Relaxed structures: MgSnO2

In MgSnO2, every Mg atom was replaced by Zn or Cd. Each began in the structure of MgSnO2, and the atoms and the lattice relaxed within its symmetry.

CdSnO2 (P4mm), held on the lattice of MgSnO2, relaxed in PBE+D3(BJ) (VASP):
{"group": "P4mm", "cell": {"a": 3.865, "c": 4.578}, "sites": [["Cd", "1a", 0, 0, 0.2417], ["O", "2c", 0, 0.5, 0.9927], ["Sn", "1b", 0.5, 0.5, 0.7729]]}
